Relaxed structures: CdZnO2

One point defect at a time was put into CdZnO2: O vacancy (next to 2 Cd and 2 Zn); O vacancy (next to 2 Zn); F interstitial. The perfect cell has 32 atoms. Its lattice was held, and the atoms relaxed.

CdZnO2 (Cmmm), relaxed in LDA (SIESTA):
{"group": "Cmmm", "cell": {"a": 7.775, "b": 8.605, "c": 3.352}, "sites": [["Cd", "4i", 0, 0.3129, 0], ["O", "4g", 0.1937, 0.5, 0], ["O", "4j", 0, 0.1614, 0.5], ["Zn", "4h", 0.1801, 0, 0.5]]}

A neutral O vacancy (next to 2 Cd and 2 Zn) in CdZnO2 (Cmmm), 32-atom cell, relaxed in r2SCAN (our DFT code):
{"group": "Imm2", "cell": {"a": 7.891, "b": 13.528, "c": 8.716}, "sites": [["Cd", "4d", 0, 0.1023, 0.7024], ["Cd", "4d", 0, 0.1247, 0.3187], ["Cd", "4d", 0, 0.3694, 0.6865], ["Cd", "4d", 0, 0.3744, 0.3101], ["O", "2a", 0, 0, 0.1539], ["O", "2b", 0, 0.5, 0.1594], ["O", "2b", 0, 0.5, 0.8317], ["O", "4d", 0, 0.2408, 0.8317], ["O", "4d", 0, 0.2475, 0.1608], ["O", "8e", 0.1948, 0.1255, 0.5027], ["O", "8e", 0.1954, 0.3759, 0.4973], ["Zn", "4c", 0.1785, 0.5, 0.9977], ["Zn", "4c", 0.1845, 0, 0.0051], ["Zn", "8e", 0.1777, 0.2503, 0.9978]]}

A neutral O vacancy (next to 2 Cd and 2 Zn) in CdZnO2 (Cmmm), 32-atom cell, relaxed in PBEsol (our DFT code):
{"group": "Imm2", "cell": {"a": 7.889, "b": 13.47, "c": 8.699}, "sites": [["Cd", "4d", 0, 0.1025, 0.7025], ["Cd", "4d", 0, 0.1246, 0.3188], ["Cd", "4d", 0, 0.3698, 0.6861], ["Cd", "4d", 0, 0.3744, 0.3101], ["O", "2a", 0, 0, 0.1535], ["O", "2b", 0, 0.5, 0.1592], ["O", "2b", 0, 0.5, 0.8323], ["O", "4d", 0, 0.241, 0.8319], ["O", "4d", 0, 0.2475, 0.1606], ["O", "8e", 0.1932, 0.1254, 0.5034], ["O", "8e", 0.1945, 0.3758, 0.4969], ["Zn", "4c", 0.1792, 0.5, 0.9981], ["Zn", "4c", 0.1842, 0, 0.004], ["Zn", "8e", 0.1782, 0.2505, 0.9979]]}

A neutral O vacancy (next to 2 Cd and 2 Zn) in CdZnO2 (Cmmm), 32-atom cell, relaxed in LDA (SIESTA):
{"group": "Imm2", "cell": {"a": 7.775, "b": 13.41, "c": 8.605}, "sites": [["Cd", "4d", 0, 0.1019, 0.7066], ["Cd", "4d", 0, 0.124, 0.3186], ["Cd", "4d", 0, 0.3697, 0.686], ["Cd", "4d", 0, 0.3742, 0.3074], ["O", "2a", 0, 0, 0.1536], ["O", "2b", 0, 0.5, 0.158], ["O", "2b", 0, 0.5, 0.8321], ["O", "4d", 0, 0.2415, 0.8328], ["O", "4d", 0, 0.2465, 0.1603], ["O", "8e", 0.1919, 0.1251, 0.5063], ["O", "8e", 0.1944, 0.3759, 0.4956], ["Zn", "4c", 0.1805, 0.5, 0.9973], ["Zn", "4c", 0.1825, 0, 0.9999], ["Zn", "8e", 0.1799, 0.2506, 0.9982]]}

A neutral O vacancy (next to 2 Zn) in CdZnO2 (Cmmm), 32-atom cell, relaxed in r2SCAN (our DFT code):
{"group": "Imm2", "cell": {"a": 8.716, "b": 13.528, "c": 7.891}, "sites": [["Cd", "4c", 0.1654, 0, 0.4603], ["Cd", "4c", 0.186, 0.5, 0.4997], ["Cd", "8e", 0.1868, 0.2483, 0.5058], ["O", "2a", 0, 0, 0.693], ["O", "2b", 0, 0.5, 0.3082], ["O", "2b", 0, 0.5, 0.6939], ["O", "4d", 0, 0.249, 0.7005], ["O", "4d", 0, 0.256, 0.3081], ["O", "8e", 0.1602, 0.125, 0.0101], ["O", "8e", 0.1671, 0.3804, 0.9971], ["Zn", "4d", 0, 0.122, 0.8245], ["Zn", "4d", 0, 0.1313, 0.1853], ["Zn", "4d", 0, 0.3759, 0.8227], ["Zn", "4d", 0, 0.3796, 0.1725]]}

A neutral O vacancy (next to 2 Zn) in CdZnO2 (Cmmm), 32-atom cell, relaxed in PBEsol (our DFT code):
{"group": "Imm2", "cell": {"a": 8.699, "b": 13.47, "c": 7.889}, "sites": [["Cd", "4c", 0.1653, 0.5, 0.4601], ["Cd", "4c", 0.1859, 0, 0.5015], ["Cd", "8e", 0.1868, 0.2517, 0.5055], ["O", "2a", 0, 0, 0.3101], ["O", "2a", 0, 0, 0.6938], ["O", "2b", 0, 0.5, 0.6908], ["O", "4d", 0, 0.244, 0.3092], ["O", "4d", 0, 0.2511, 0.699], ["O", "8e", 0.1599, 0.3751, 0.0098], ["O", "8e", 0.167, 0.1196, 0.9971], ["Zn", "4d", 0, 0.1203, 0.1732], ["Zn", "4d", 0, 0.1245, 0.8224], ["Zn", "4d", 0, 0.3691, 0.1859], ["Zn", "4d", 0, 0.3781, 0.8237]]}

A neutral O vacancy (next to 2 Zn) in CdZnO2 (Cmmm), 32-atom cell, relaxed in LDA (SIESTA):
{"group": "Imm2", "cell": {"a": 8.605, "b": 13.41, "c": 7.775}, "sites": [["Cd", "4c", 0.1649, 0.5, 0.4572], ["Cd", "4c", 0.1873, 0, 0.499], ["Cd", "8e", 0.1889, 0.2516, 0.5063], ["O", "2a", 0, 0, 0.309], ["O", "2a", 0, 0, 0.6918], ["O", "2b", 0, 0.5, 0.6904], ["O", "4d", 0, 0.2435, 0.3103], ["O", "4d", 0, 0.2516, 0.6991], ["O", "8e", 0.159, 0.3753, 0.012], ["O", "8e", 0.1669, 0.1191, 0.9957], ["Zn", "4d", 0, 0.1206, 0.1732], ["Zn", "4d", 0, 0.1244, 0.8197], ["Zn", "4d", 0, 0.37, 0.1911], ["Zn", "4d", 0, 0.3783, 0.8241]]}

A neutral F interstitial in CdZnO2 (Cmmm), 32-atom cell, relaxed in r2SCAN (our DFT code):
33
Lattice="0 7.891 0 8.7156 0 0 -4.3578 -3.9455 -6.764" pbc="T T T"
O 0.056 2.427 -6.762
Cd -1.604 -3.911 -6.707
Cd -2.897 -0.073 -6.732
Cd 1.699 3.959 -6.73
O -2.28 -2.583 -5.073
Zn 4.495 -2.522 -5.073
Zn -0.355 -1.488 -5.073
O 1.203 -0.067 -5.073
O -1.536 0.088 -5.073
Zn -0.131 1.428 -5.073
Zn 4.163 2.264 -5.073
F -2.58 2.59 -5.073
O 3.151 3.922 -5.073
Cd 2.487 -0.175 -3.367
Cd 5.819 -0.073 -3.414
O 0.056 2.427 -3.384
Cd -1.604 3.98 -3.439
Cd 1.699 3.959 -3.416
O 0.129 5.493 -3.357
O 4.174 -1.598 -3.34
O 4.096 1.403 -3.338
O 7.233 -0.039 -1.775
O 5.681 3.894 -1.834
Zn -0.062 1.373 -1.738
Zn 4.269 2.483 -1.718
Zn -0.089 6.428 -1.664
O 2.875 3.906 -1.607
Zn 4.296 5.318 -1.644
O 1.323 -0.052 -1.548
O 4.487 1.548 -0.025
O 8.532 2.348 -0.042
Cd 6.845 3.771 -0.015
O 8.454 5.349 -0.044

A neutral F interstitial in CdZnO2 (Cmmm), 32-atom cell, relaxed in PBEsol (our DFT code):
33
Lattice="0 7.8893 0 8.6988 0 0 -4.3494 -3.9446 -6.7348" pbc="T T T"
Cd -2.893 -0.056 -6.708
O 0.056 2.432 -6.731
Cd -1.603 3.97 -6.685
Cd 1.691 3.96 -6.7
O -2.27 -2.606 -5.051
Zn 4.492 -2.513 -5.051
Zn -0.359 -1.501 -5.051
O 1.195 -0.077 -5.051
O -1.534 0.076 -5.051
Zn -0.132 1.425 -5.051
Zn 4.149 2.271 -5.051
F -2.57 2.569 -5.051
O 3.142 3.931 -5.051
Cd 2.488 -0.172 -3.358
Cd 5.806 -0.056 -3.394
O 0.056 2.432 -3.372
Cd -1.603 3.97 -3.418
Cd 1.691 3.96 -3.402
O 4.175 -1.581 -3.324
O 4.087 1.4 -3.323
O 0.121 5.478 -3.342
O 7.222 -0.032 -1.763
O 5.669 3.89 -1.818
Zn -0.056 1.379 -1.729
Zn 4.257 2.481 -1.707
Zn -0.093 6.426 -1.661
O 2.873 3.912 -1.604
Zn 4.293 5.323 -1.638
O 1.32 -0.054 -1.549
O 4.47 1.534 -0.026
O 8.525 2.363 -0.043
Cd 6.837 3.772 -0.009
O 8.436 5.345 -0.045

A neutral F interstitial in CdZnO2 (Cmmm), 32-atom cell, relaxed in LDA (SIESTA):
33
Lattice="0 7.7754 0 8.6054 0 0 -4.3027 -3.8877 -6.705" pbc="T T T"
Cd 1.717 -3.865 -6.669
Cd -1.57 -3.825 -6.664
Cd -2.875 -0.115 -6.687
O -2.227 -2.509 -5.029
Zn 4.44 -2.493 -5.029
Zn -0.352 -1.442 -5.029
O 1.136 -0.041 -5.029
O -1.552 0.104 -5.029
Zn -0.178 1.461 -5.029
Zn 4.146 2.202 -5.029
F -2.491 2.561 -5.029
O 3.135 3.838 -5.029
Cd 5.731 -0.115 -3.371
O 0.064 2.424 -3.352
Cd 1.717 3.91 -3.388
Cd -1.57 3.951 -3.393
O 4.086 -1.59 -3.314
Cd 2.416 -0.184 -3.344
O 4.043 1.347 -3.311
O 0.155 5.423 -3.34
O 7.15 -0.054 -1.773
O 5.602 3.84 -1.83
Zn -0.071 1.362 -1.738
Zn 4.223 2.423 -1.715
O 2.847 3.834 -1.58
Zn 4.231 5.25 -1.615
Zn -0.079 6.311 -1.638
O 1.3 -0.048 -1.523
O 4.457 1.536 -0.013
O 8.389 2.298 -0.039
Cd 6.718 3.704 -0.008
O 8.345 5.234 -0.042
O 4.366 6.311 -0.001
